Relaxed structures: YTaO4

Films of YTaO4 with (001) faces were cut to different thicknesses. Each has the bulk's composition, and bare surfaces. Indices refer to the conventional cell of the ordered crystal (P21). The in-plane lattice was held at the bulk's, and all atoms relaxed.

The (001) surface of YTaO4 (P21), 5.4 Å film, relaxed in PBE:
12
Lattice="5.1993 0 0 0 5.2186 0 0 0 17.9747" pbc="T T F"
O 4.958 4.699 6.818
Y 1.78 0.044 6.859
O 3.262 1.26 7.831
O 2.78 3.75 7.849
O 0.901 0.941 8.655
Ta 4.401 4.961 8.682
Ta 2.286 2.352 9.293
O 0.586 3.55 9.32
O 3.906 1.141 10.126
O 3.425 3.87 10.143
Y 4.907 2.654 11.115
O 1.728 2.09 11.157

The (001) surface of YTaO4 (P21), 10.8 Å film, relaxed in PBE:
24
Lattice="5.1993 0 0 0 5.2186 0 0 0 23.3506" pbc="T T F"
O 4.967 4.708 6.824
Y 1.792 0.086 6.852
O 3.248 1.342 7.776
O 2.801 3.831 7.912
O 0.869 1.008 8.603
Ta 4.443 4.913 8.703
Ta 2.273 2.339 9.232
O 0.552 3.608 9.326
O 3.808 1.092 10.103
O 3.349 3.811 10.252
O 1.662 1.918 11.069
Y 4.868 2.656 11.477
Y 2.562 0.047 11.874
O 0.569 4.528 12.282
O 4.081 1.201 13.098
O 3.622 3.701 13.247
O 1.678 0.998 14.024
Ta 5.157 4.948 14.119
Ta 2.987 2.303 14.647
O 1.361 3.617 14.747
O 4.629 1.221 15.439
O 4.182 3.952 15.574
O 2.463 2.099 16.527
Y 0.439 2.696 16.499

The (001) surface of YTaO4 (P21), 16.1 Å film, relaxed in PBE:
36
Lattice="5.1993 0 0 0 5.2186 0 0 0 28.7264" pbc="T T F"
O 4.965 4.729 6.822
Y 1.79 0.104 6.851
O 3.246 1.361 7.774
O 2.801 3.848 7.911
O 0.87 1.02 8.608
Ta 4.442 4.928 8.702
Ta 2.273 2.357 9.23
O 0.55 3.62 9.32
O 3.805 1.106 10.101
O 3.348 3.825 10.252
O 1.664 1.94 11.071
Y 4.867 2.666 11.475
Y 2.559 0.066 11.874
O 0.553 4.548 12.272
O 4.068 1.239 13.1
O 3.625 3.732 13.262
O 1.648 0.983 13.988
Ta 5.196 4.894 14.141
Ta 2.977 2.285 14.585
O 1.326 3.593 14.738
O 4.549 1.123 15.464
O 4.105 3.848 15.626
O 2.422 1.939 16.455
Y 0.415 2.676 16.853
Y 3.306 0.057 17.252
O 1.311 4.549 17.655
O 4.826 1.216 18.475
O 4.369 3.715 18.626
O 2.424 1.01 19.406
Ta 0.702 4.966 19.496
Ta 3.732 2.319 20.024
O 2.104 3.629 20.118
O 0.174 1.239 20.815
O 4.928 3.971 20.952
O 3.209 2.12 21.905
Y 1.184 2.713 21.875
